Relaxed structures: BaN2

In BaN2, every N atom was replaced by P or As. Each began in the structure of BaN2, and the atoms and the lattice relaxed within its symmetry.

BaN2 (C2/c), relaxed in OFR2 (VASP):
{"group": "C2/c", "cell": {"a": 7.047, "b": 4.36, "c": 7.197, "beta": 104.76}, "sites": [["Ba", "4e", 0, 0.2006, 0.25], ["N", "8f", 0.2016, 0.3571, 0.9542]]}

BaP2 (I41/amd), relaxed in r2SCAN (our DFT code):
{"group": "I4_1/amd", "origin": 2, "cell": {"a": 4.008, "c": 18.752}, "sites": [["Ba", "4a", 0, 0.25, 0.875], ["P", "8e", 0, 0.25, 0.2779]]}

BaAs2 (C2/c), relaxed in OFR2 (VASP):
{"group": "C2/c", "cell": {"a": 7.893, "b": 4.597, "c": 9.21, "beta": 90.08}, "sites": [["As", "8f", 0.1656, 0.4836, 0.4817], ["Ba", "4e", 0, 0.0111, 0.75]]}
